Relaxed structures: Cu2O

In Cu2O, one O atom in 8 was replaced by N or F. All runs used one cell of 24 atoms, in which the atoms and the lattice relaxed.

N substituting for O in Cu2O (Pn-3m), 1 in 8, relaxed in PBEsol (GPAW):
{"group": "I-43m", "cell": {"a": 8.489}, "sites": [["Cu", "8c", 0.1224, 0.1224, 0.8776], ["Cu", "24g", 0.1249, 0.1249, 0.374], ["N", "2a", 0, 0, 0], ["O", "6b", 0, 0, 0.5], ["O", "8c", 0.2487, 0.2487, 0.7513]]}

F substituting for O in Cu2O (Pn-3m), 1 in 8, relaxed in PBEsol (GPAW) (doubtful):
{"group": "I-43m", "cell": {"a": 8.581}, "sites": [["Cu", "8c", 0.1345, 0.1345, 0.8655], ["Cu", "24g", 0.1143, 0.1143, 0.3594], ["F", "2a", 0, 0, 0], ["O", "6b", 0, 0, 0.5], ["O", "8c", 0.2396, 0.2396, 0.2396]]}
